Relaxed structures: Nb4ZnC2As

Biaxial strain was applied to Nb4ZnC2As in the (0001) plane. Positive strain is tensile. Indices refer to the conventional cell of the ordered crystal (P-6m2). The atoms and the rest of the lattice relaxed, so that the only stress is the imposed one.

Nb4ZnC2As (P-6m2), relaxed in PBEsol (GPAW):
{"group": "P-6m2", "cell": {"a": 3.213, "c": 12.597}, "sites": [["As", "1b", 0, 0, 0.5], ["C", "2h", "1/3", "2/3", 0.2563], ["Nb", "2g", 0, 0, 0.1685], ["Nb", "2i", "2/3", "1/3", 0.3525], ["Zn", "1e", "2/3", "1/3", 0]]}

Nb4ZnC2As (P-6m2), -1.5% biaxial strain in the (0001) plane, relaxed in r2SCAN (VASP):
{"group": "P-6m2", "cell": {"a": 3.202, "c": 12.817}, "sites": [["As", "1b", 0, 0, 0.5], ["C", "2h", "1/3", "2/3", 0.257], ["Nb", "2g", 0, 0, 0.169], ["Nb", "2i", "2/3", "1/3", 0.3533], ["Zn", "1e", "2/3", "1/3", 0]]}

Nb4ZnC2As (P-6m2), -1.5% biaxial strain in the (0001) plane, relaxed in PBEsol (GPAW):
{"group": "P-6m2", "cell": {"a": 3.165, "c": 12.791}, "sites": [["As", "1b", 0, 0, 0.5], ["C", "2h", "1/3", "2/3", 0.2564], ["Nb", "2g", 0, 0, 0.1682], ["Nb", "2i", "2/3", "1/3", 0.3522], ["Zn", "1e", "2/3", "1/3", 0]]}

Nb4ZnC2As (P-6m2), -0.75% biaxial strain in the (0001) plane, relaxed in r2SCAN (VASP):
{"group": "P-6m2", "cell": {"a": 3.226, "c": 12.721}, "sites": [["As", "1b", 0, 0, 0.5], ["C", "2h", "1/3", "2/3", 0.257], ["Nb", "2g", 0, 0, 0.1692], ["Nb", "2i", "2/3", "1/3", 0.3533], ["Zn", "1e", "2/3", "1/3", 0]]}

Nb4ZnC2As (P-6m2), -0.75% biaxial strain in the (0001) plane, relaxed in PBEsol (GPAW):
{"group": "P-6m2", "cell": {"a": 3.189, "c": 12.691}, "sites": [["As", "1b", 0, 0, 0.5], ["C", "2h", "1/3", "2/3", 0.2564], ["Nb", "2g", 0, 0, 0.1684], ["Nb", "2i", "2/3", "1/3", 0.3524], ["Zn", "1e", "2/3", "1/3", 0]]}

Nb4ZnC2As (P-6m2), +0.75% biaxial strain in the (0001) plane, relaxed in r2SCAN (VASP):
{"group": "P-6m2", "cell": {"a": 3.275, "c": 12.552}, "sites": [["As", "1b", 0, 0, 0.5], ["C", "2h", "1/3", "2/3", 0.2569], ["Nb", "2g", 0, 0, 0.1696], ["Nb", "2i", "2/3", "1/3", 0.3534], ["Zn", "1e", "2/3", "1/3", 0]]}

Nb4ZnC2As (P-6m2), +0.75% biaxial strain in the (0001) plane, relaxed in PBEsol (GPAW):
{"group": "P-6m2", "cell": {"a": 3.237, "c": 12.508}, "sites": [["As", "1b", 0, 0, 0.5], ["C", "2h", "1/3", "2/3", 0.2562], ["Nb", "2g", 0, 0, 0.1686], ["Nb", "2i", "2/3", "1/3", 0.3525], ["Zn", "1e", "2/3", "1/3", 0]]}

Nb4ZnC2As (P-6m2), +1.5% biaxial strain in the (0001) plane, relaxed in r2SCAN (VASP):
{"group": "P-6m2", "cell": {"a": 3.3, "c": 12.472}, "sites": [["As", "1b", 0, 0, 0.5], ["C", "2h", "1/3", "2/3", 0.2569], ["Nb", "2g", 0, 0, 0.1698], ["Nb", "2i", "2/3", "1/3", 0.3534], ["Zn", "1e", "2/3", "1/3", 0]]}

Nb4ZnC2As (P-6m2), +1.5% biaxial strain in the (0001) plane, relaxed in PBEsol (GPAW):
{"group": "P-6m2", "cell": {"a": 3.261, "c": 12.424}, "sites": [["As", "1b", 0, 0, 0.5], ["C", "2h", "1/3", "2/3", 0.2562], ["Nb", "2g", 0, 0, 0.1688], ["Nb", "2i", "2/3", "1/3", 0.3526], ["Zn", "1e", "2/3", "1/3", 0]]}

Nb4ZnC2As (P-6m2), +1.5% biaxial strain in the (0001) plane, other dimensions held, relaxed in r2SCAN (VASP):
{"group": "P-6m2", "cell": {"a": 3.3, "c": 12.632}, "sites": [["As", "1b", 0, 0, 0.5], ["C", "2h", "1/3", "2/3", 0.258], ["Nb", "2g", 0, 0, 0.1716], ["Nb", "2i", "2/3", "1/3", 0.3539], ["Zn", "1e", "2/3", "1/3", 0]]}

Nb4ZnC2As (P-6m2), +1.5% biaxial strain in the (0001) plane, other dimensions held, relaxed in PBEsol (GPAW):
{"group": "P-6m2", "cell": {"a": 3.261, "c": 12.597}, "sites": [["As", "1b", 0, 0, 0.5], ["C", "2h", "1/3", "2/3", 0.2573], ["Nb", "2g", 0, 0, 0.1706], ["Nb", "2i", "2/3", "1/3", 0.353], ["Zn", "1e", "2/3", "1/3", 0]]}
